Trigonal In2Ga5AlP8 from first principles

The starting structure is that of GaP (P6_3mc), with 1/8 of the Ga replaced by Al and 1/4 of the Ga replaced by In in one ordered arrangement.

VASP relaxed the cell in PBEsol, with PBE PAW potentials (Al, P, Ga_d, In_d), a 450 eV cutoff, Gaussian smearing of 0.02 eV. That geometry also served for the hybrid HSE06@PBE (GPAW). A copy was also relaxed with the machine-learned potential PET-OMAD-S.

Computing times, on virtual CPUs of a shared server
Method | k-points | One run
PBEsol (VASP) | 8×8×1 | not given
HSE06@PBE (GPAW) | 5×5×1 | 2.5 min on 4 CPUs
PET-OMAD-S | n/a | under 1 s on 1 CPU
One run is the wall time to compute the 16-atom cell from scratch, at fixed geometry with those k-points, plus any analysis of its bands, orbitals and charges, which differs between methods.

The formation energy's elemental references include orthorhombic P.

The crystal is trigonal (P3m1). Its primitive cell in POSCAR format:
In2Ga5AlP8
1.0
3.386 0 -1.9549
-3.386 0 -1.9549
0 25.8684 0
Al P Ga In
1 8 5 2
Direct
0.3333 0.6667 0.7554
0.6667 0.3333 0.211
0.3333 0.6667 0.0898
0.6667 0.3333 0.4675
0.3333 0.6667 0.3313
0.6667 0.3333 0.7258
0.3333 0.6667 0.6046
0.6667 0.3333 0.9687
0.3333 0.6667 0.8473
0.6667 0.3333 0.1195
0.3333 0.6667 0.9984
0.3333 0.6667 0.2405
0.6667 0.3333 0.6343
0.6667 0.3333 0.8773
0.6667 0.3333 0.3701
0.3333 0.6667 0.5064

Band gap (eV): PBEsol gives 0.67, HSE06@PBE gives 1.49
Formation energy (eV/atom): PBEsol gives −0.342, PET-OMAD-S gives −0.343
Volume per atom (Å³): PBEsol gives 21.40, PET-OMAD-S gives 21.45
Bulk modulus (GPa): PET-OMAD-S gives 74

In PBEsol the gap is direct; the valence edge is mainly P p; the conduction edge is mainly Ga s and P s. The tight-binding model GFN1-xTB disagrees on the volume per atom, giving 23.07 Å³.

At 0 K, PET-OMAD-S finds no imaginary vibration in a supercell of 64 atoms.